Relaxed structures: Re2N

In Re2N, every Re atom was replaced by Ru, Ta or Os. Each began in the structure of Re2N, and the atoms and the lattice relaxed within its symmetry.

Re2N (P63/mmc), relaxed in r2SCAN (our DFT code):
{"group": "P6_3/mmc", "cell": {"a": 2.838, "c": 9.816}, "sites": [["N", "2c", "1/3", "2/3", 0.25], ["Re", "4f", "1/3", "2/3", 0.6056]]}

Re2N (P63/mmc), relaxed in LDA (VASP):
{"group": "P6_3/mmc", "cell": {"a": 2.823, "c": 9.775}, "sites": [["N", "2c", "1/3", "2/3", 0.25], ["Re", "4f", "1/3", "2/3", 0.6059]]}

Re2N (P63/mmc), relaxed in r2SCAN+rVV10 (our DFT code):
{"group": "P6_3/mmc", "cell": {"a": 2.831, "c": 9.803}, "sites": [["N", "2c", "1/3", "2/3", 0.25], ["Re", "4f", "1/3", "2/3", 0.6056]]}

Re2N (P63/mmc), relaxed in TM (VASP):
{"group": "P6_3/mmc", "cell": {"a": 2.83, "c": 9.842}, "sites": [["N", "2c", "1/3", "2/3", 0.25], ["Re", "4f", "1/3", "2/3", 0.6052]]}

Re2N (P63/mmc), relaxed in HSE06 (our DFT code):
{"group": "P6_3/mmc", "cell": {"a": 2.831, "c": 9.719}, "sites": [["N", "2c", "1/3", "2/3", 0.25], ["Re", "4f", "1/3", "2/3", 0.6059]]}

Re2N (P63/mmc), relaxed in HSEsol (our DFT code):
{"group": "P6_3/mmc", "cell": {"a": 2.816, "c": 9.672}, "sites": [["N", "2c", "1/3", "2/3", 0.25], ["Re", "4f", "1/3", "2/3", 0.6061]]}

Ru2N (P63/mmc), unstable to distortion according to a learned potential, relaxed in r2SCAN (our DFT code):
{"group": "P6_3/mmc", "cell": {"a": 2.743, "c": 10.119}, "sites": [["N", "2c", "1/3", "2/3", 0.25], ["Ru", "4f", "1/3", "2/3", 0.6124]]}

Ru2N (P63/mmc), unstable to distortion according to a learned potential, relaxed in PBEsol (our DFT code):
{"group": "P6_3/mmc", "cell": {"a": 2.727, "c": 10.079}, "sites": [["N", "2c", "1/3", "2/3", 0.25], ["Ru", "4f", "1/3", "2/3", 0.6125]]}

Ru2N (P63/mmc), unstable to distortion according to a learned potential, relaxed in LDA (VASP):
{"group": "P6_3/mmc", "cell": {"a": 2.712, "c": 10.029}, "sites": [["N", "2c", "1/3", "2/3", 0.25], ["Ru", "4f", "1/3", "2/3", 0.6122]]}

Ru2N (P63/mmc), unstable to distortion according to a learned potential, relaxed in r2SCAN+rVV10 (our DFT code):
{"group": "P6_3/mmc", "cell": {"a": 2.735, "c": 10.1}, "sites": [["N", "2c", "1/3", "2/3", 0.25], ["Ru", "4f", "1/3", "2/3", 0.6122]]}

Ru2N (P63/mmc), unstable to distortion according to a learned potential, relaxed in TM (VASP):
{"group": "P6_3/mmc", "cell": {"a": 2.74, "c": 10.154}, "sites": [["N", "2c", "1/3", "2/3", 0.25], ["Ru", "4f", "1/3", "2/3", 0.6117]]}

Ru2N (P63/mmc), unstable to distortion according to a learned potential, relaxed in HSE06 (our DFT code):
{"group": "P6_3/mmc", "cell": {"a": 2.715, "c": 10.106}, "sites": [["N", "2c", "1/3", "2/3", 0.25], ["Ru", "4f", "1/3", "2/3", 0.614]]}

Ru2N (P63/mmc), unstable to distortion according to a learned potential, relaxed in HSEsol (our DFT code):
{"group": "P6_3/mmc", "cell": {"a": 2.697, "c": 10.049}, "sites": [["N", "2c", "1/3", "2/3", 0.25], ["Ru", "4f", "1/3", "2/3", 0.6138]]}

Ta2N (P63/mmc), unstable to distortion according to a learned potential, relaxed in r2SCAN (our DFT code):
{"group": "P6_3/mmc", "cell": {"a": 2.933, "c": 10.79}, "sites": [["N", "2c", "1/3", "2/3", 0.25], ["Ta", "4f", "1/3", "2/3", 0.6163]]}

Ta2N (P63/mmc), unstable to distortion according to a learned potential, relaxed in PBEsol (our DFT code):
{"group": "P6_3/mmc", "cell": {"a": 2.92, "c": 10.73}, "sites": [["N", "2c", "1/3", "2/3", 0.25], ["Ta", "4f", "1/3", "2/3", 0.6164]]}

Ta2N (P63/mmc), unstable to distortion according to a learned potential, relaxed in LDA (VASP):
{"group": "P6_3/mmc", "cell": {"a": 2.906, "c": 10.683}, "sites": [["N", "2c", "1/3", "2/3", 0.25], ["Ta", "4f", "1/3", "2/3", 0.6163]]}

Ta2N (P63/mmc), unstable to distortion according to a learned potential, relaxed in r2SCAN+rVV10 (our DFT code):
{"group": "P6_3/mmc", "cell": {"a": 2.926, "c": 10.766}, "sites": [["N", "2c", "1/3", "2/3", 0.25], ["Ta", "4f", "1/3", "2/3", 0.6162]]}

Ta2N (P63/mmc), unstable to distortion according to a learned potential, relaxed in TM (VASP):
{"group": "P6_3/mmc", "cell": {"a": 2.93, "c": 10.782}, "sites": [["N", "2c", "1/3", "2/3", 0.25], ["Ta", "4f", "1/3", "2/3", 0.6159]]}

Ta2N (P63/mmc), unstable to distortion according to a learned potential, relaxed in HSE06 (our DFT code):
{"group": "P6_3/mmc", "cell": {"a": 2.931, "c": 10.753}, "sites": [["N", "2c", "1/3", "2/3", 0.25], ["Ta", "4f", "1/3", "2/3", 0.6165]]}

Ta2N (P63/mmc), unstable to distortion according to a learned potential, relaxed in HSEsol (our DFT code):
{"group": "P6_3/mmc", "cell": {"a": 2.913, "c": 10.692}, "sites": [["N", "2c", "1/3", "2/3", 0.25], ["Ta", "4f", "1/3", "2/3", 0.6165]]}

Os2N (P63/mmc), unstable to distortion according to a learned potential, relaxed in PBEsol (our DFT code):
{"group": "P6_3/mmc", "cell": {"a": 2.745, "c": 10.287}, "sites": [["N", "2c", "1/3", "2/3", 0.25], ["Os", "4f", "1/3", "2/3", 0.6067]]}

Os2N (P63/mmc), unstable to distortion according to a learned potential, relaxed in LDA (VASP):
{"group": "P6_3/mmc", "cell": {"a": 2.743, "c": 10.27}, "sites": [["N", "2c", "1/3", "2/3", 0.25], ["Os", "4f", "1/3", "2/3", 0.6069]]}

Os2N (P63/mmc), unstable to distortion according to a learned potential, relaxed in r2SCAN+rVV10 (our DFT code):
{"group": "P6_3/mmc", "cell": {"a": 2.748, "c": 10.3}, "sites": [["N", "2c", "1/3", "2/3", 0.25], ["Os", "4f", "1/3", "2/3", 0.6061]]}

Os2N (P63/mmc), unstable to distortion according to a learned potential, relaxed in TM (VASP):
{"group": "P6_3/mmc", "cell": {"a": 2.745, "c": 10.353}, "sites": [["N", "2c", "1/3", "2/3", 0.25], ["Os", "4f", "1/3", "2/3", 0.6052]]}

Os2N (P63/mmc), unstable to distortion according to a learned potential, relaxed in HSE06 (our DFT code):
{"group": "P6_3/mmc", "cell": {"a": 2.746, "c": 10.192}, "sites": [["N", "2c", "1/3", "2/3", 0.25], ["Os", "4f", "1/3", "2/3", 0.6081]]}

Os2N (P63/mmc), unstable to distortion according to a learned potential, relaxed in HSEsol (our DFT code):
{"group": "P6_3/mmc", "cell": {"a": 2.731, "c": 10.143}, "sites": [["N", "2c", "1/3", "2/3", 0.25], ["Os", "4f", "1/3", "2/3", 0.6083]]}

Ta2N (P63/mmc), held on the lattice of Re2N, relaxed in r2SCAN (our DFT code):
{"group": "P6_3/mmc", "cell": {"a": 2.838, "c": 9.816}, "sites": [["N", "2c", "1/3", "2/3", 0.25], ["Ta", "4f", "1/3", "2/3", 0.6134]]}

Ta2N (P63/mmc), held on the lattice of Re2N, relaxed in PBEsol (our DFT code):
{"group": "P6_3/mmc", "cell": {"a": 2.826, "c": 9.792}, "sites": [["N", "2c", "1/3", "2/3", 0.25], ["Ta", "4f", "1/3", "2/3", 0.6134]]}

Ta2N (P63/mmc), held on the lattice of Re2N, relaxed in LDA (VASP):
{"group": "P6_3/mmc", "cell": {"a": 2.823, "c": 9.775}, "sites": [["N", "2c", "1/3", "2/3", 0.25], ["Ta", "4f", "1/3", "2/3", 0.6133]]}

Ta2N (P63/mmc), held on the lattice of Re2N, relaxed in r2SCAN+rVV10 (our DFT code):
{"group": "P6_3/mmc", "cell": {"a": 2.831, "c": 9.803}, "sites": [["N", "2c", "1/3", "2/3", 0.25], ["Ta", "4f", "1/3", "2/3", 0.6133]]}

Ta2N (P63/mmc), held on the lattice of Re2N, relaxed in TM (VASP):
{"group": "P6_3/mmc", "cell": {"a": 2.83, "c": 9.843}, "sites": [["N", "2c", "1/3", "2/3", 0.25], ["Ta", "4f", "1/3", "2/3", 0.6132]]}

Ta2N (P63/mmc), held on the lattice of Re2N, relaxed in HSE06 (our DFT code):
{"group": "P6_3/mmc", "cell": {"a": 2.83, "c": 9.721}, "sites": [["N", "2c", "1/3", "2/3", 0.25], ["Ta", "4f", "1/3", "2/3", 0.6136]]}

Ta2N (P63/mmc), held on the lattice of Re2N, relaxed in HSEsol (our DFT code):
{"group": "P6_3/mmc", "cell": {"a": 2.816, "c": 9.675}, "sites": [["N", "2c", "1/3", "2/3", 0.25], ["Ta", "4f", "1/3", "2/3", 0.6136]]}
